Relaxed structures: NbV3O8

In NbV3O8, every V atom was replaced by Ti, Mo or W. Each began in the structure of NbV3O8, and the atoms and the lattice relaxed within its symmetry.

NbW3O8 (Cmmm), held on the lattice of NbV3O8, relaxed in PBEsol (VASP):
{"group": "Cmmm", "cell": {"a": 6.492, "b": 6.524, "c": 5.773}, "sites": [["Nb", "2d", 0, 0, 0.5], ["O", "4g", 0.2171, 0.5, 0], ["O", "4h", 0.1957, 0.5, 0.5], ["O", "8n", 0, 0.2095, 0.2492], ["W", "2a", 0, 0, 0], ["W", "4l", 0, 0.5, 0.2267]]}
